Computed properties of W2VN3 (C2/m)

W2VN3 was derived from Nb2VN3 (Immm; itself made from NbN by substitution) by replacing Nb by W.

Method
VASP relaxed the cell in PBEsol, with PBE PAW potentials (N, V_sv, W_sv), a 520 eV cutoff, Gaussian smearing of 0.1 eV. That geometry also served for r2SCAN (VASP) and all-electron LDA (VWN) (FLEUR). A copy was also relaxed with the machine-learned potential SevenNet-0.

Computing times, on virtual CPUs of a shared server
Method | k-points | One run
PBEsol (VASP) | 7×7×7 | not given
LDA (VWN) (FLEUR) | 7×7×7 | 21 min on 8 CPUs
r2SCAN (VASP) | 7×7×7 | not given
SevenNet-0 | n/a | under 1 s on 1 CPU
One run is the wall time to compute the 12-atom cell from scratch, at fixed geometry with those k-points, plus any analysis of its bands, orbitals and charges, which differs between methods.

To within 0.02 Å, the relaxed crystal has the higher symmetry Immm. A machine-learned potential finds that this structure, once disturbed, distorts and gains at least 201 meV per atom. In a test of crystals so near a higher symmetry, about one in twenty had stopped over 1 meV per atom short of its minimum. The density of states is a broadened average over interpolated bands, and can be 20% or more from the value at the Fermi level itself. Bulk W2VN3 was computed with one antiparallel order, which can lower its symmetry. At its relaxed geometry under PBEsol, the parallel order ends about 70 meV per magnetic atom higher, and no other order was tried.

Structure
Monoclinic, C2/m (No. 12), with a = 5.041 Å, b = 9.793 Å, c = 2.809 Å, β = 123.8°
N 2a (0, 0, 0), 4g (0, 0.345, 0)
V 2d (0, 1/2, 1/2)
W 4h (0, 0.175, 1/2)

Properties
Formation energy (eV/atom): PBEsol gives −0.410, SevenNet-0 gives −0.370
Volume per atom (Å³): PBEsol gives 9.61, SevenNet-0 gives 9.88
Density of states within 0.4 eV of E_F (states/eV per atom): PBEsol gives 0.62, r2SCAN gives 0.50, LDA (VWN) gives 0.67

It has no band gap in PBEsol, and the states at the Fermi level are mainly V d and W d.

Stability
At 0 K, SevenNet-0 finds it unstable, with imaginary vibration at the zone centre (down to 297i cm⁻¹).